Relaxed structures: TiSi2

Films of TiSi2 with (110) faces were cut to different thicknesses. Each has the bulk's composition, and bare surfaces. The in-plane lattice was held at the bulk's, and all atoms relaxed.

TiSi2 (Fddd), relaxed in r2SCAN+D3(BJ):
{"group": "Fddd", "origin": 2, "cell": {"a": 4.748, "b": 8.165, "c": 8.473}, "sites": [["Si", "16f", 0.125, 0.2879, 0.125], ["Ti", "8b", 0.125, 0.125, 0.625]]}

The (110) surface of TiSi2 (Fddd), 4.1 Å film, relaxed in r2SCAN:
12
Lattice="8.5156 0 0 0 4.7601 0 0 0 16.4008" pbc="T T F"
Si 2.715 0.106 6.692
Si 3.672 2.486 6.692
Ti 0.349 1.109 7.122
Ti 6.037 3.489 7.122
Si 6.356 1.147 7.887
Si 0.03 3.527 7.887
Si 4.288 0.09 8.514
Si 2.099 2.47 8.514
Ti 1.78 0.128 9.279
Ti 4.607 2.508 9.279
Si 7.93 1.131 9.708
Si 6.972 3.511 9.708

The (110) surface of TiSi2 (Fddd), 4.1 Å film, relaxed in PBEsol:
12
Lattice="8.496 0 0 0 4.7334 0 0 0 16.4008" pbc="T T F"
Si 2.684 0.043 6.729
Si 3.688 2.409 6.729
Ti 0.357 1.125 7.103
Ti 6.015 3.491 7.103
Si 6.341 1.16 7.867
Si 0.031 3.526 7.867
Si 4.279 0.07 8.534
Si 2.093 2.437 8.534
Ti 1.767 0.105 9.298
Ti 4.605 2.472 9.298
Si 7.936 1.187 9.672
Si 6.932 3.554 9.672

The (110) surface of TiSi2 (Fddd), 4.1 Å film, relaxed in r2SCAN+D3(BJ):
12
Lattice="8.4738 0 0 0 4.7226 0 0 0 16.4008" pbc="T T F"
Si 2.692 0.08 6.695
Si 3.663 2.441 6.695
Ti 0.347 1.108 7.11
Ti 6.008 3.469 7.11
Si 6.328 1.144 7.889
Si 0.028 3.505 7.889
Si 4.265 0.083 8.512
Si 2.091 2.444 8.512
Ti 1.771 0.119 9.291
Ti 4.584 2.481 9.291
Si 7.9 1.147 9.706
Si 6.929 3.509 9.706

The (110) surface of TiSi2 (Fddd), 6.2 Å film, relaxed in r2SCAN:
18
Lattice="8.5156 0 0 0 4.7601 0 0 0 18.4565" pbc="T T F"
Si 2.007 0.154 6.461
Si 4.38 2.535 6.461
Si 6.005 1.2 7.627
Si 0.382 3.581 7.627
Si 2.292 2.235 7.756
Si 4.095 4.615 7.756
Ti 8.431 1.172 8.083
Ti 6.471 3.552 8.083
Ti 2.159 0.031 9.228
Ti 4.228 2.411 9.228
Ti 6.471 1.27 10.374
Ti 8.431 3.65 10.374
Si 4.095 0.208 10.701
Si 2.292 2.588 10.701
Si 0.382 1.242 10.83
Si 6.005 3.622 10.83
Si 4.38 2.288 11.996
Si 2.007 4.668 11.996

The (110) surface of TiSi2 (Fddd), 6.2 Å film, relaxed in PBEsol:
18
Lattice="8.496 0 0 0 4.7334 0 0 0 18.4565" pbc="T T F"
Si 4.492 2.146 6.525
Si 1.88 4.512 6.525
Si 2.303 2.056 7.585
Si 4.069 4.423 7.585
Ti 8.46 0.928 7.812
Ti 6.408 3.295 7.812
Si 5.999 0.949 8.113
Si 0.373 3.316 8.113
Ti 2.216 0.031 9.228
Ti 4.156 2.398 9.228
Si 0.373 1.48 10.343
Si 5.999 3.847 10.343
Ti 6.408 1.5 10.645
Ti 8.46 3.867 10.645
Si 4.069 0.373 10.871
Si 2.303 2.74 10.871
Si 1.88 0.283 11.932
Si 4.492 2.65 11.932

The (110) surface of TiSi2 (Fddd), 6.2 Å film, relaxed in r2SCAN+D3(BJ):
18
Lattice="8.4738 0 0 0 4.7226 0 0 0 18.4565" pbc="T T F"
Si 2.001 0.17 6.456
Si 4.355 2.531 6.456
Si 5.979 1.203 7.602
Si 0.376 3.565 7.602
Si 2.282 2.23 7.761
Si 4.073 4.591 7.761
Ti 8.386 1.177 8.099
Ti 6.443 3.538 8.099
Ti 2.142 0.031 9.228
Ti 4.214 2.392 9.228
Ti 6.443 1.246 10.357
Ti 8.386 3.607 10.357
Si 4.073 0.193 10.695
Si 2.282 2.555 10.695
Si 0.376 1.22 10.854
Si 5.979 3.581 10.854
Si 4.355 2.253 12
Si 2.001 4.615 12

The (110) surface of TiSi2 (Fddd), 8.2 Å film, relaxed in r2SCAN:
24
Lattice="8.5156 0 0 0 4.7601 0 0 0 20.5122" pbc="T T F"
Si 4.475 2.113 6.719
Si 1.912 4.493 6.719
Ti 0.006 1.251 7.156
Ti 6.381 3.631 7.156
Si 2.226 2.286 7.816
Si 4.161 4.666 7.816
Si 6.342 1.226 8.368
Si 0.044 3.606 8.368
Ti 4.25 2.366 9.354
Ti 2.137 4.746 9.354
Si 0.01 1.313 9.797
Si 6.377 3.693 9.797
Si 2.119 2.336 10.716
Si 4.268 4.716 10.716
Ti 6.394 1.282 11.158
Ti 8.508 3.662 11.158
Si 2.085 0.042 12.144
Si 4.302 2.422 12.144
Si 8.419 1.362 12.696
Si 6.484 3.742 12.696
Ti 4.264 0.017 13.356
Ti 2.123 2.397 13.356
Si 6.17 1.535 13.793
Si 0.217 3.915 13.793

The (110) surface of TiSi2 (Fddd), 8.2 Å film, relaxed in r2SCAN+D3(BJ):
24
Lattice="8.4738 0 0 0 4.7226 0 0 0 20.5122" pbc="T T F"
Si 4.453 2.091 6.729
Si 1.902 4.452 6.729
Ti 8.472 1.247 7.15
Ti 6.357 3.608 7.15
Si 2.211 2.26 7.832
Si 4.144 4.621 7.832
Si 6.316 1.223 8.382
Si 0.039 3.584 8.382
Ti 4.228 2.344 9.358
Ti 2.127 4.705 9.358
Si 0.01 1.304 9.793
Si 6.345 3.665 9.793
Si 2.108 2.315 10.719
Si 4.247 4.677 10.719
Ti 6.364 1.276 11.154
Ti 8.465 3.637 11.154
Si 2.079 0.035 12.13
Si 4.276 2.397 12.13
Si 8.381 1.36 12.68
Si 6.448 3.721 12.68
Ti 4.235 0.011 13.362
Ti 2.12 2.372 13.362
Si 6.139 1.529 13.783
Si 0.216 3.89 13.783
